Relaxed structures: GaAlNBi

In GaAlNBi, every Bi atom was replaced by P or As. Each began in the structure of GaAlNBi, and the atoms and the lattice relaxed within its symmetry.

GaAlNBi (Pmm2), unstable to distortion according to a learned potential, relaxed in r2SCAN:
{"group": "Pmm2", "cell": {"a": 3.221, "b": 4.003, "c": 6.063}, "sites": [["Al", "1a", 0, 0, 0.8969], ["Bi", "1b", 0, 0.5, 0.2248], ["Ga", "1d", 0.5, 0.5, 0.6348], ["N", "1c", 0.5, 0, 0.7435]]}

GaAlNBi (Pmm2), unstable to distortion according to a learned potential, relaxed in PBEsol:
{"group": "Pmm2", "cell": {"a": 3.206, "b": 3.981, "c": 6.082}, "sites": [["Al", "1a", 0, 0, 0.898], ["Bi", "1b", 0, 0.5, 0.2259], ["Ga", "1d", 0.5, 0.5, 0.635], ["N", "1c", 0.5, 0, 0.7411]]}
